Relaxed structures: Ir29PtAl6

A second Pt atom was put on Ir sites at different distances from the first, in Pt-doped Ir5Al. All runs used one cell of 36 atoms, in which the atoms and the lattice relaxed.

Ir29PtAl6 (Cmmm), relaxed in r2SCAN:
{"group": "Cmmm", "cell": {"a": 11.526, "b": 11.611, "c": 7.615}, "sites": [["Al", "4l", 0, 0.5, 0.2487], ["Al", "8o", 0.1682, 0, 0.2519], ["Ir", "2d", 0, 0, 0.5], ["Ir", "4g", 0.1669, 0.5, 0], ["Ir", "4h", 0.1653, 0.5, 0.5], ["Ir", "4i", 0, 0.3335, 0], ["Ir", "4j", 0, 0.3321, 0.5], ["Ir", "8n", 0, 0.1701, 0.2512], ["Ir", "8p", 0.1682, 0.1676, 0], ["Ir", "8q", 0.167, 0.1659, 0.5], ["Ir", "16r", 0.1665, 0.3305, 0.2504], ["Pt", "2a", 0, 0, 0]]}

Ir29PtAl6 (Cmmm), relaxed in PBEsol:
{"group": "Cmmm", "cell": {"a": 11.485, "b": 11.576, "c": 7.591}, "sites": [["Al", "4l", 0, 0.5, 0.2489], ["Al", "8o", 0.1681, 0, 0.2518], ["Ir", "2d", 0, 0, 0.5], ["Ir", "4g", 0.167, 0.5, 0], ["Ir", "4h", 0.1654, 0.5, 0.5], ["Ir", "4i", 0, 0.3332, 0], ["Ir", "4j", 0, 0.332, 0.5], ["Ir", "8n", 0, 0.1701, 0.2511], ["Ir", "8p", 0.1681, 0.1678, 0], ["Ir", "8q", 0.1669, 0.1663, 0.5], ["Ir", "16r", 0.1665, 0.3304, 0.2504], ["Pt", "2a", 0, 0, 0]]}

Ir14PtAl3 (Pm), close pair, relaxed in r2SCAN:
{"group": "Pm", "cell": {"a": 8.18, "b": 7.624, "c": 8.182, "beta": 90.39}, "sites": [["Al", "2c", 0.1681, 0.2519, 0.1686], ["Al", "2c", 0.4993, 0.2491, 0.4997], ["Al", "2c", 0.8318, 0.2529, 0.8315], ["Ir", "1a", 0.3324, 0, 0.6682], ["Ir", "1a", 0.3328, 0, 0.3338], ["Ir", "1a", 0.3368, 0, 0.0023], ["Ir", "1a", 0.6642, 0, 0.6616], ["Ir", "1a", 0.6649, 0, 0.3326], ["Ir", "1a", 0.9984, 0, 0.6654], ["Ir", "1a", 0.9996, 0, 0.3365], ["Ir", "1b", 0, 0.5, 0.9999], ["Ir", "1b", 0.0011, 0.5, 0.3321], ["Ir", "1b", 0.3323, 0.5, 0.0001], ["Ir", "1b", 0.3332, 0.5, 0.6682], ["Ir", "1b", 0.3347, 0.5, 0.3343], ["Ir", "1b", 0.6654, 0.5, 0.6652], ["Ir", "1b", 0.6663, 0.5, 0.9999], ["Ir", "1b", 0.6688, 0.5, 0.3326], ["Ir", "1b", 0.9985, 0.5, 0.6674], ["Ir", "2c", 0.1637, 0.2508, 0.5034], ["Ir", "2c", 0.1696, 0.2514, 0.8296], ["Ir", "2c", 0.4962, 0.2514, 0.8342], ["Ir", "2c", 0.5009, 0.2514, 0.1661], ["Ir", "2c", 0.8317, 0.2525, 0.1712], ["Ir", "2c", 0.8361, 0.2505, 0.4976], ["Pt", "1a", 0.0047, 0, 0.0023], ["Pt", "1a", 0.6714, 0, 0.9939]]}

Ir14PtAl3 (Pm), close pair, relaxed in PBEsol:
{"group": "Pm", "cell": {"a": 8.153, "b": 7.599, "c": 8.156, "beta": 90.42}, "sites": [["Al", "2c", 0.168, 0.2517, 0.1685], ["Al", "2c", 0.4993, 0.2492, 0.4998], ["Al", "2c", 0.8319, 0.2526, 0.8316], ["Ir", "1a", 0.3323, 0, 0.6683], ["Ir", "1a", 0.3327, 0, 0.3337], ["Ir", "1a", 0.3368, 0, 0.002], ["Ir", "1a", 0.6645, 0, 0.6619], ["Ir", "1a", 0.6653, 0, 0.3323], ["Ir", "1a", 0.9988, 0, 0.6651], ["Ir", "1a", 0.9994, 0, 0.3365], ["Ir", "1b", 0.0001, 0.5, 0], ["Ir", "1b", 0.0007, 0.5, 0.3325], ["Ir", "1b", 0.3327, 0.5, 0.9998], ["Ir", "1b", 0.3329, 0.5, 0.6683], ["Ir", "1b", 0.3347, 0.5, 0.3342], ["Ir", "1b", 0.6655, 0.5, 0.6653], ["Ir", "1b", 0.6661, 0.5, 0.0001], ["Ir", "1b", 0.6688, 0.5, 0.3325], ["Ir", "1b", 0.9989, 0.5, 0.6671], ["Ir", "2c", 0.1636, 0.2507, 0.5035], ["Ir", "2c", 0.1697, 0.2513, 0.8297], ["Ir", "2c", 0.496, 0.2514, 0.8345], ["Ir", "2c", 0.5012, 0.2515, 0.1658], ["Ir", "2c", 0.8314, 0.2524, 0.1713], ["Ir", "2c", 0.8362, 0.2505, 0.4973], ["Pt", "1a", 0.0043, 0, 0.002], ["Pt", "1a", 0.671, 0, 0.9943]]}

Ir14PtAl3 (Cmmm), middle pair, relaxed in r2SCAN:
{"group": "Cmmm", "cell": {"a": 11.527, "b": 11.61, "c": 3.815}, "sites": [["Al", "2c", 0, 0.5, 0.5], ["Al", "4h", 0.1697, 0, 0.5], ["Ir", "4g", 0.1654, 0.5, 0], ["Ir", "4i", 0, 0.3315, 0], ["Ir", "4j", 0, 0.17, 0.5], ["Ir", "8p", 0.1685, 0.1676, 0], ["Ir", "8q", 0.1663, 0.3311, 0.5], ["Pt", "2a", 0, 0, 0]]}

Ir14PtAl3 (Cmmm), middle pair, relaxed in PBEsol:
{"group": "Cmmm", "cell": {"a": 11.488, "b": 11.574, "c": 3.802}, "sites": [["Al", "2c", 0, 0.5, 0.5], ["Al", "4h", 0.1695, 0, 0.5], ["Ir", "4g", 0.1656, 0.5, 0], ["Ir", "4i", 0, 0.3314, 0], ["Ir", "4j", 0, 0.1701, 0.5], ["Ir", "8p", 0.1684, 0.1677, 0], ["Ir", "8q", 0.1663, 0.3309, 0.5], ["Pt", "2a", 0, 0, 0]]}

Ir14PtAl3 (Pm), far pair, relaxed in r2SCAN:
{"group": "Pm", "cell": {"a": 8.181, "b": 7.623, "c": 8.182, "beta": 90.4}, "sites": [["Al", "2c", 0.1683, 0.2516, 0.169], ["Al", "2c", 0.4993, 0.2483, 0.4998], ["Al", "2c", 0.8321, 0.251, 0.8315], ["Ir", "1a", 0.0004, 0, 0.3348], ["Ir", "1a", 0.3335, 0, 0.3331], ["Ir", "1a", 0.3345, 0, 0.6667], ["Ir", "1a", 0.3351, 0, 0.9998], ["Ir", "1a", 0.6634, 0, 0.0002], ["Ir", "1a", 0.667, 0, 0.6667], ["Ir", "1a", 0.6675, 0, 0.334], ["Ir", "1a", 0.9994, 0, 0.664], ["Ir", "1b", 0.0053, 0.5, 0.0027], ["Ir", "1b", 0.3311, 0.5, 0.6691], ["Ir", "1b", 0.3336, 0.5, 0.0028], ["Ir", "1b", 0.3341, 0.5, 0.3354], ["Ir", "1b", 0.6627, 0.5, 0.6599], ["Ir", "1b", 0.6659, 0.5, 0.3315], ["Ir", "1b", 0.998, 0.5, 0.6682], ["Ir", "1b", 0.9999, 0.5, 0.3338], ["Ir", "2c", 0.1637, 0.2498, 0.5033], ["Ir", "2c", 0.1694, 0.251, 0.8299], ["Ir", "2c", 0.4962, 0.2492, 0.8342], ["Ir", "2c", 0.5013, 0.2493, 0.166], ["Ir", "2c", 0.8315, 0.2502, 0.171], ["Ir", "2c", 0.8361, 0.2502, 0.4977], ["Pt", "1a", 0.0001, 0, 0.9997], ["Pt", "1b", 0.6727, 0.5, 0.993]]}

Ir14PtAl3 (Pm), far pair, relaxed in PBEsol:
{"group": "Pm", "cell": {"a": 8.154, "b": 7.599, "c": 8.155, "beta": 90.43}, "sites": [["Al", "2c", 0.1683, 0.2515, 0.1688], ["Al", "2c", 0.4993, 0.2485, 0.4998], ["Al", "2c", 0.8321, 0.251, 0.8317], ["Ir", "1a", 0.0001, 0, 0.335], ["Ir", "1a", 0.3333, 0, 0.333], ["Ir", "1a", 0.3341, 0, 0.667], ["Ir", "1a", 0.3352, 0, 0.9996], ["Ir", "1a", 0.6635, 0, 0.0003], ["Ir", "1a", 0.667, 0, 0.6668], ["Ir", "1a", 0.6677, 0, 0.3336], ["Ir", "1a", 0.9996, 0, 0.664], ["Ir", "1b", 0.0049, 0.5, 0.0024], ["Ir", "1b", 0.3311, 0.5, 0.6692], ["Ir", "1b", 0.3339, 0.5, 0.0023], ["Ir", "1b", 0.3341, 0.5, 0.3352], ["Ir", "1b", 0.663, 0.5, 0.6604], ["Ir", "1b", 0.6663, 0.5, 0.3313], ["Ir", "1b", 0.9985, 0.5, 0.6677], ["Ir", "1b", 0.9996, 0.5, 0.334], ["Ir", "2c", 0.1636, 0.2499, 0.5035], ["Ir", "2c", 0.1696, 0.2509, 0.8299], ["Ir", "2c", 0.496, 0.2493, 0.8345], ["Ir", "2c", 0.5015, 0.2494, 0.1657], ["Ir", "2c", 0.8314, 0.25, 0.1711], ["Ir", "2c", 0.8361, 0.2502, 0.4974], ["Pt", "1a", 0.0001, 0, 0.9998], ["Pt", "1b", 0.6722, 0.5, 0.9936]]}
